Relaxed structures: SnS

Sheets with different numbers of (010) layers were taken from layered SnS, stacked as in the bulk. Each sheet stands free in vacuum, and its atoms and in-plane lattice relaxed.

SnS (Cmc21), relaxed in rVV10 (Quantum ESPRESSO):
{"group": "Cmc2_1", "cell": {"a": 4.1, "b": 11.696, "c": 4.332}, "sites": [["S", "4a", 0, 0.3501, 0.5841], ["Sn", "4a", 0, 0.125, 0.5032]]}

A sheet of SnS (Cmc21), 1 layer, relaxed in r2SCAN+rVV10 (our DFT code):
4
Lattice="3.9631 0 0 0 4.3411 0 0 0 15.9302" pbc="T T F"
Sn 0 0.027 6.485
S 1.982 1.764 6.914
S 0 3.935 9.016
Sn 1.982 2.198 9.446

A sheet of SnS (Cmc21), 1 layer, relaxed in rVV10 (Quantum ESPRESSO):
4
Lattice="4.1251 0 0 0 4.2808 0 0 0 15.9302" pbc="T T F"
Sn 0 4.241 6.512
S 2.063 1.807 6.81
S 0 3.947 9.12
Sn 2.063 2.1 9.419

A sheet of SnS (Cmc21), 2 layers, relaxed in r2SCAN+rVV10 (our DFT code):
8
Lattice="3.9689 0 0 0 4.3392 0 0 0 21.7713" pbc="T T F"
Sn 0 0.02 6.546
S 1.984 1.757 6.945
S 0 3.933 9.094
Sn 1.984 2.211 9.497
Sn 1.984 0.042 12.274
S 0 1.763 12.677
S 1.984 3.926 14.826
Sn 0 2.19 15.225

A sheet of SnS (Cmc21), 2 layers, relaxed in rVV10 (Quantum ESPRESSO):
8
Lattice="4.1118 0 0 0 4.3059 0 0 0 21.7713" pbc="T T F"
Sn 0 4.272 6.507
S 2.056 1.801 6.796
S 0 3.958 9.125
Sn 2.056 2.135 9.421
Sn 2.056 4.288 12.351
S 0 1.805 12.646
S 2.056 3.954 14.975
Sn 0 2.119 15.265

A sheet of SnS (Cmc21), 3 layers, relaxed in r2SCAN+rVV10 (our DFT code):
12
Lattice="3.9728 0 0 0 4.33 0 0 0 27.6124" pbc="T T F"
Sn 0 0.007 6.598
S 1.986 1.745 6.993
S 0 3.917 9.147
Sn 1.986 2.196 9.545
Sn 1.986 0.054 12.325
S 0 1.771 12.719
S 1.986 3.936 14.894
Sn 0 2.219 15.287
Sn 0 0.031 18.067
S 1.986 1.752 18.466
S 0 3.91 20.619
Sn 1.986 2.172 21.015

A sheet of SnS (Cmc21), 3 layers, relaxed in rVV10 (Quantum ESPRESSO):
12
Lattice="4.1081 0 0 0 4.3124 0 0 0 27.6124" pbc="T T F"
Sn 0 4.276 6.501
S 2.054 1.798 6.788
S 0 3.958 9.12
Sn 2.054 2.133 9.413
Sn 2.054 4.304 12.342
S 0 1.807 12.636
S 2.054 3.964 14.976
Sn 0 2.148 15.27
Sn 0 4.289 18.199
S 2.054 1.802 18.492
S 0 3.954 20.824
Sn 2.054 2.12 21.112

A sheet of SnS (Cmc21), 5 layers, relaxed in r2SCAN+rVV10 (our DFT code):
20
Lattice="3.9752 0 0 0 4.3291 0 0 0 39.2947" pbc="T T F"
Sn 0 0.001 6.704
S 1.988 1.739 7.098
S 0 3.911 9.253
Sn 1.988 2.187 9.65
Sn 1.988 0.046 12.43
S 0 1.763 12.821
S 1.988 3.928 14.999
Sn 0 2.21 15.388
Sn 0 0.045 18.169
S 1.988 1.763 18.557
S 0 3.927 20.737
Sn 1.988 2.21 21.126
Sn 1.988 0.045 23.906
S 0 1.763 24.296
S 1.988 3.927 26.474
Sn 0 2.211 26.865
Sn 0 0.022 29.645
S 1.988 1.746 30.041
S 0 3.903 32.197
Sn 1.988 2.165 32.59

A sheet of SnS (Cmc21), 5 layers, relaxed in rVV10 (Quantum ESPRESSO):
20
Lattice="4.1034 0 0 0 4.3252 0 0 0 39.2947" pbc="T T F"
Sn 0 4.289 6.499
S 2.052 1.795 6.787
S 0 3.962 9.118
Sn 2.052 2.139 9.412
Sn 2.052 4.317 12.336
S 0 1.805 12.629
S 2.052 3.968 14.97
Sn 0 2.154 15.263
Sn 0 4.317 18.184
S 2.052 1.806 18.476
S 0 3.969 20.819
Sn 2.052 2.154 21.11
Sn 2.052 4.316 24.032
S 0 1.805 24.325
S 2.052 3.967 26.666
Sn 0 2.154 26.959
Sn 0 4.301 29.883
S 2.052 1.799 30.176
S 0 3.957 32.508
Sn 2.052 2.127 32.795
